Relaxed structures: TiSn3S3Se5

In TiSn3S3Se5, every Ti atom was replaced by Ge, Zr, Hf or W. Each began in the structure of TiSn3S3Se5, and the atoms and the lattice relaxed within its symmetry.

TiSn3S3Se5 (P3m1), relaxed in rev-vdW-DF2 (VASP):
{"group": "P3m1", "cell": {"a": 3.729, "c": 23.979}, "sites": [["S", "1b", "1/3", "2/3", 0.3217], ["S", "1b", "1/3", "2/3", 0.5533], ["S", "1c", "2/3", "1/3", 0.9351], ["Se", "1b", "1/3", "2/3", 0.0651], ["Se", "1b", "1/3", "2/3", 0.8131], ["Se", "1c", "2/3", "1/3", 0.1917], ["Se", "1c", "2/3", "1/3", 0.4394], ["Se", "1c", "2/3", "1/3", 0.6762], ["Sn", "1a", 0, 0, 0.26], ["Sn", "1a", 0, 0, 0.7447], ["Sn", "1a", 0, 0, 0.9969], ["Ti", "1a", 0, 0, 0.5028]]}

HfSn3S3Se5 (P3m1), relaxed in rev-vdW-DF2 (VASP):
{"group": "P3m1", "cell": {"a": 3.768, "c": 24.185}, "sites": [["Hf", "1a", 0, 0, 0.5016], ["S", "1b", "1/3", "2/3", 0.316], ["S", "1b", "1/3", "2/3", 0.5576], ["S", "1c", "2/3", "1/3", 0.9361], ["Se", "1b", "1/3", "2/3", 0.0639], ["Se", "1b", "1/3", "2/3", 0.8169], ["Se", "1c", "2/3", "1/3", 0.1882], ["Se", "1c", "2/3", "1/3", 0.4358], ["Se", "1c", "2/3", "1/3", 0.6822], ["Sn", "1a", 0, 0, 0.2554], ["Sn", "1a", 0, 0, 0.7495], ["Sn", "1a", 0, 0, 0.9968]]}

ZrSn3S3Se5 (P3m1), held on the lattice of TiSn3S3Se5, relaxed in rev-vdW-DF2 (VASP):
{"group": "P3m1", "cell": {"a": 3.729, "c": 23.979}, "sites": [["S", "1b", "1/3", "2/3", 0.3171], ["S", "1b", "1/3", "2/3", 0.56], ["S", "1c", "2/3", "1/3", 0.9352], ["Se", "1b", "1/3", "2/3", 0.065], ["Se", "1b", "1/3", "2/3", 0.8174], ["Se", "1c", "2/3", "1/3", 0.1874], ["Se", "1c", "2/3", "1/3", 0.4336], ["Se", "1c", "2/3", "1/3", 0.6809], ["Sn", "1a", 0, 0, 0.2556], ["Sn", "1a", 0, 0, 0.7491], ["Sn", "1a", 0, 0, 0.9968], ["Zr", "1a", 0, 0, 0.5018]]}
